Relaxed structures: Ra

The outermost plane of Ra on both faces of a (110) film of Ra was replaced by Mo, Ba or Hf. The film has 3 atoms in its cell. They relaxed, at the in-plane lattice that an earlier step gave it.

A (110) film of Ra, about 11 Å thick, relaxed in PBEsol:
3
Lattice="4.3852 0 0 -1.4617 4.1344 0 0 0 20.1666" pbc="T T F"
Ra 1.462 2.067 6.548
Ra 0 0 10.083
Ra 1.462 2.067 13.619

A (110) film of Ra, about 11 Å thick, with Mo for the outermost Ra, spin-polarized, relaxed in PBEsol:
3
Lattice="4.3852 0 0 -1.4617 4.1344 0 0 0 20.0705" pbc="T T F"
Mo 1.462 2.067 7.733
Ra 0 0 10.035
Mo 1.462 2.067 12.338

A (110) film of Ra, about 11 Å thick, with Ba for the outermost Ra, relaxed in PBEsol:
3
Lattice="4.3852 0 0 -1.4617 4.1344 0 0 0 20.0705" pbc="T T F"
Ba 1.462 2.067 6.61
Ra 0 0 10.035
Ba 1.462 2.067 13.46

A (110) film of Ra, about 11 Å thick, with Hf for the outermost Ra, relaxed in PBEsol:
3
Lattice="4.3852 0 0 -1.4617 4.1344 0 0 0 20.0705" pbc="T T F"
Hf 1.462 2.067 8.519
Ra 0 0 10.035
Hf 1.462 2.067 11.551
